Relaxed structures: MoReS4

In MoReS4, every Mo atom was replaced by V, Zr, Nb or W. Each began in the structure of MoReS4, and the atoms and the lattice relaxed within its symmetry.

ZrReS4 (P-6m2), unstable to distortion according to a learned potential, relaxed in PBE+D3(BJ) (VASP):
{"group": "P-6m2", "cell": {"a": 3.379, "c": 11.754}, "sites": [["Re", "1d", "1/3", "2/3", 0.5], ["S", "2h", "1/3", "2/3", 0.1378], ["S", "2i", "2/3", "1/3", 0.3788], ["Zr", "1e", "2/3", "1/3", 0]]}

ZrReS4 (P-6m2), held on the lattice of MoReS4, relaxed in PBE+D3(BJ) (VASP):
{"group": "P-6m2", "cell": {"a": 3.144, "c": 11.936}, "sites": [["Re", "1d", "1/3", "2/3", 0.5], ["S", "2h", "1/3", "2/3", 0.1431], ["S", "2i", "2/3", "1/3", 0.3692], ["Zr", "1e", "2/3", "1/3", 0]]}
